Monoclinic Cu2TlInSe2S2 from first principles

This crystal was modelled from Cu2TlInSe4 (I-4; itself made from CuInSe2 by substitution) by making a 1 + 1 superlattice of Se and S (001) planes.

Method
PBE: plane-wave DFT (GPAW), gave the structure
PET-OMat-S: machine-learned potential, relaxed for itself

Computing times, on virtual CPUs of a shared server
Method | k-points | One run
PBE (GPAW) | 5×5×5 | 4.1 min on 2 CPUs
PET-OMat-S | n/a | under 1 s on 1 CPU
One run is the wall time to compute the 8-atom cell from scratch, at fixed geometry with those k-points, plus any analysis of its bands, orbitals and charges, which differs between methods.

The formation energy's elemental references include the S8 molecule.

Structure
The crystal is monoclinic (C2). Its primitive cell in extended XYZ format, in Å:
8
Lattice="5.7586 -0.0115 0 -0.0115 5.7675 0 -2.885 2.8895 5.8269" pbc="T T T"
Cu 2.874 2.878 5.674
Cu -0.006 2.884 3.094
S -1.408 4.148 4.407
S 1.385 7.387 4.407
Se 4.575 1.482 1.418
Se 1.172 4.274 1.418
In -0.011 5.768 5.793
Tl 2.868 5.762 2.922

Tl has 2 S at 2.65 and 2 Se at 2.71 Å; In has 2 S at 2.55 and 2 Se at 2.64 Å; Cu has 2 S at 2.30 to 2.32 and 2 Se at 2.47 to 2.48 Å.

Properties
Property | Method and value
Formation energy (eV/atom) | PBE gives −0.355, PET-OMat-S gives −0.346
Volume per atom (Å³) | PBE gives 24.19, PET-OMat-S gives 24.10
Bulk modulus (GPa) | PET-OMat-S gives 54

It has no band gap in PBE. mBJ in the program VASP has no result, as it failed a test of convergence.

Stability
At 0 K, PET-OMat-S finds no imaginary vibration in a supercell of 64 atoms.